Relaxed structures: NaBa2O6I

Films of NaBa2O6I with (110) faces were cut to different thicknesses. Each has the bulk's composition, and bare surfaces. The in-plane lattice was held at the bulk's, and all atoms relaxed.

NaBa2O6I (Fm-3m), relaxed in PBEsol (Quantum ESPRESSO):
{"group": "Fm-3m", "cell": {"a": 8.335}, "sites": [["Ba", "8c", 0.25, 0.25, 0.25], ["I", "4b", 0, 0, 0.5], ["Na", "4a", 0, 0, 0], ["O", "24e", 0, 0, 0.2728]]}

The (110) surface of NaBa2O6I (Fm-3m), 5.9 Å film, relaxed in HSE06 (VASP):
20
Lattice="5.8947 0 0 0 8.3364 0 0 0 18.6084" pbc="T T F"
O 1.547 0 6.766
O 4.348 0 6.766
Na 2.947 4.168 7.782
I 2.947 0 7.94
Ba 0 1.871 7.941
Ba 0 6.465 7.941
O 2.947 1.887 8.01
O 2.947 6.45 8.01
O 1.287 4.168 9.252
O 4.608 4.168 9.252
O 1.66 0 9.357
O 4.234 0 9.357
O 0 2.281 10.599
O 0 6.055 10.599
Ba 2.947 2.297 10.668
I 0 4.168 10.669
Ba 2.947 6.04 10.668
Na 0 0 10.826
O 1.401 4.168 11.843
O 4.494 4.168 11.843

The (110) surface of NaBa2O6I (Fm-3m), 5.9 Å film, relaxed in PBEsol (Quantum ESPRESSO):
20
Lattice="5.8941 0 0 0 8.3355 0 0 0 18.6084" pbc="T T F"
O 1.518 0 6.73
O 4.376 0 6.73
Na 2.947 4.168 7.73
I 2.947 0 7.912
Ba 0 1.871 7.965
O 2.947 1.918 7.99
O 2.947 6.418 7.99
Ba 0 6.465 7.965
O 1.307 4.168 9.246
O 4.587 4.168 9.246
O 1.64 0 9.362
O 4.254 0 9.362
O 0 2.25 10.618
Ba 2.947 2.297 10.643
Ba 2.947 6.038 10.643
O 0 6.085 10.618
I 0 4.168 10.697
Na 0 0 10.878
O 1.429 4.168 11.879
O 4.465 4.168 11.879

The (110) surface of NaBa2O6I (Fm-3m), 5.9 Å film, relaxed in r2SCAN (VASP):
20
Lattice="5.8934 0 0 0 8.3345 0 0 0 18.6084" pbc="T T F"
O 1.536 0 6.738
O 4.357 0 6.738
Na 2.947 4.167 7.796
I 2.947 0 7.917
Ba 0 1.884 7.933
Ba 0 6.45 7.933
O 2.947 1.903 7.995
O 2.947 6.432 7.995
O 1.649 0 9.349
O 4.245 0 9.349
O 1.298 4.167 9.26
O 4.595 4.167 9.26
O 0 2.265 10.614
O 0 6.07 10.614
Ba 2.947 2.283 10.675
I 0 4.167 10.691
Ba 2.947 6.051 10.675
Na 0 0 10.812
O 1.411 4.167 11.871
O 4.483 4.167 11.871

The (110) surface of NaBa2O6I (Fm-3m), 8.8 Å film, relaxed in HSE06 (VASP):
30
Lattice="5.8947 0 0 0 8.3364 0 0 0 21.545" pbc="T T F"
O 1.536 0 6.633
O 4.359 0 6.633
I 2.947 0 7.796
Ba 0 1.846 7.905
O 2.947 1.886 7.909
Ba 0 6.49 7.905
O 2.947 6.45 7.909
Na 2.947 4.168 7.965
O 1.637 0 9.198
O 4.257 0 9.198
O 1.302 4.168 9.438
O 4.593 4.168 9.438
Na 0 0 10.773
Ba 2.947 2.022 10.773
O 0 2.299 10.773
I 0 4.168 10.773
O 0 6.038 10.773
Ba 2.947 6.314 10.773
O 1.302 4.168 12.107
O 4.593 4.168 12.107
O 1.637 0 12.347
O 4.257 0 12.347
Ba 0 1.846 13.64
O 2.947 1.886 13.636
Na 2.947 4.168 13.58
Ba 0 6.49 13.64
O 2.947 6.45 13.636
I 2.947 0 13.749
O 1.536 0 14.912
O 4.359 0 14.912

The (110) surface of NaBa2O6I (Fm-3m), 8.8 Å film, relaxed in PBEsol (Quantum ESPRESSO):
30
Lattice="5.8941 0 0 0 8.3355 0 0 0 21.545" pbc="T T F"
O 1.506 0 6.612
O 4.388 0 6.612
I 2.947 0 7.782
Ba 0 1.85 7.934
O 2.947 1.915 7.912
Na 2.947 4.168 7.913
O 2.947 6.421 7.912
Ba 0 6.486 7.934
O 1.621 0 9.218
O 4.273 0 9.218
O 1.323 4.168 9.417
O 4.571 4.168 9.417
Na 0 0 10.773
Ba 2.947 2.025 10.773
O 0 2.267 10.773
I 0 4.168 10.773
O 0 6.068 10.773
Ba 2.947 6.311 10.773
O 1.323 4.168 12.128
O 4.571 4.168 12.128
O 1.621 0 12.327
O 4.273 0 12.327
Ba 0 1.85 13.611
O 2.947 1.915 13.633
Na 2.947 4.168 13.632
O 2.947 6.421 13.633
Ba 0 6.486 13.611
I 2.947 0 13.763
O 1.506 0 14.933
O 4.388 0 14.933

The (110) surface of NaBa2O6I (Fm-3m), 8.8 Å film, relaxed in r2SCAN (VASP):
30
Lattice="5.8934 0 0 0 8.3345 0 0 0 21.545" pbc="T T F"
O 1.526 0 6.618
O 4.367 0 6.618
I 2.947 0 7.788
Ba 0 1.86 7.903
O 2.947 1.902 7.906
O 2.947 6.432 7.906
Ba 0 6.475 7.903
Na 2.947 4.167 7.96
O 1.627 0 9.205
O 4.266 0 9.205
O 1.313 4.167 9.428
O 4.581 4.167 9.428
Na 0 0 10.773
Ba 2.947 2.023 10.773
O 0 2.284 10.773
I 0 4.167 10.773
O 0 6.051 10.773
Ba 2.947 6.311 10.773
O 1.313 4.167 12.117
O 4.581 4.167 12.117
O 1.627 0 12.34
O 4.266 0 12.34
Ba 0 1.86 13.642
O 2.947 1.902 13.639
Na 2.947 4.167 13.585
O 2.947 6.432 13.639
Ba 0 6.475 13.642
I 2.947 0 13.757
O 1.526 0 14.927
O 4.367 0 14.927

The (110) surface of NaBa2O6I (Fm-3m), 11.7 Å film, relaxed in HSE06 (VASP):
40
Lattice="5.8947 0 0 0 8.3364 0 0 0 24.4817" pbc="T T F"
O 1.541 0 6.666
O 4.353 0 6.666
I 2.947 0 7.836
Ba 0 1.844 7.913
O 2.947 1.884 7.944
Na 2.947 4.168 7.888
Ba 0 6.493 7.913
O 2.947 6.453 7.944
O 1.642 0 9.244
O 4.253 0 9.244
O 1.298 4.168 9.339
O 4.597 4.168 9.339
O 0 2.3 10.691
I 0 4.168 10.677
O 0 6.036 10.691
Ba 2.947 2.048 10.752
Ba 2.947 6.289 10.752
Na 0 0 10.876
O 1.324 4.168 11.99
O 4.571 4.168 11.99
O 1.623 0 12.492
O 4.271 0 12.492
Na 2.947 4.168 13.605
Ba 0 2.12 13.729
Ba 0 6.216 13.729
I 2.947 0 13.804
O 2.947 1.868 13.79
O 2.947 6.468 13.79
O 1.65 0 15.142
O 4.245 0 15.142
O 1.306 4.168 15.238
O 4.589 4.168 15.238
O 0 2.284 16.537
O 0 6.052 16.537
Na 0 0 16.593
Ba 2.947 2.325 16.568
I 0 4.168 16.646
Ba 2.947 6.012 16.568
O 1.406 4.168 17.815
O 4.489 4.168 17.815

The (110) surface of NaBa2O6I (Fm-3m), 11.7 Å film, relaxed in PBEsol (Quantum ESPRESSO):
40
Lattice="5.8941 0 0 0 8.3355 0 0 0 24.4817" pbc="T T F"
O 1.513 0 6.644
O 4.381 0 6.644
I 2.947 0 7.822
Na 2.947 4.168 7.837
Ba 0 1.846 7.94
O 2.947 1.913 7.947
O 2.947 6.423 7.947
Ba 0 6.489 7.94
O 1.623 0 9.262
O 4.271 0 9.262
O 1.319 4.168 9.323
O 4.575 4.168 9.323
O 0 2.27 10.698
I 0 4.168 10.682
O 0 6.066 10.698
Ba 2.947 2.05 10.75
Ba 2.947 6.285 10.75
Na 0 0 10.879
O 1.343 4.168 12.014
O 4.551 4.168 12.014
O 1.604 0 12.468
O 4.29 0 12.468
Na 2.947 4.168 13.603
Ba 0 2.118 13.731
Ba 0 6.218 13.731
I 2.947 0 13.799
O 2.947 1.898 13.783
O 2.947 6.438 13.783
O 1.628 0 15.158
O 4.266 0 15.158
O 1.324 4.168 15.219
O 4.57 4.168 15.219
O 0 2.255 16.535
Ba 2.947 2.321 16.541
Ba 2.947 6.014 16.541
O 0 6.08 16.535
Na 0 0 16.644
I 0 4.168 16.66
O 1.434 4.168 17.838
O 4.46 4.168 17.838

The (110) surface of NaBa2O6I (Fm-3m), 11.7 Å film, relaxed in r2SCAN (VASP):
40
Lattice="5.8934 0 0 0 8.3345 0 0 0 24.4817" pbc="T T F"
O 1.532 0 6.649
O 4.362 0 6.649
I 2.947 0 7.825
Ba 0 1.856 7.908
O 2.947 1.9 7.938
Na 2.947 4.167 7.895
O 2.947 6.435 7.938
Ba 0 6.478 7.908
O 1.63 0 9.247
O 4.263 0 9.247
O 1.309 4.167 9.341
O 4.585 4.167 9.341
O 0 2.285 10.701
I 0 4.167 10.688
O 0 6.049 10.701
Ba 2.947 2.048 10.756
Ba 2.947 6.287 10.756
Na 0 0 10.873
O 1.333 4.167 12.011
O 4.56 4.167 12.011
O 1.614 0 12.471
O 4.28 0 12.471
Na 2.947 4.167 13.609
Ba 0 2.12 13.726
Ba 0 6.215 13.726
I 2.947 0 13.793
O 2.947 1.882 13.781
O 2.947 6.452 13.781
O 1.638 0 15.14
O 4.255 0 15.14
O 1.317 4.167 15.235
O 4.577 4.167 15.235
O 0 2.267 16.544
O 0 6.067 16.544
Na 0 0 16.586
Ba 2.947 2.311 16.574
Ba 2.947 6.024 16.574
I 0 4.167 16.657
O 1.415 4.167 17.833
O 4.478 4.167 17.833
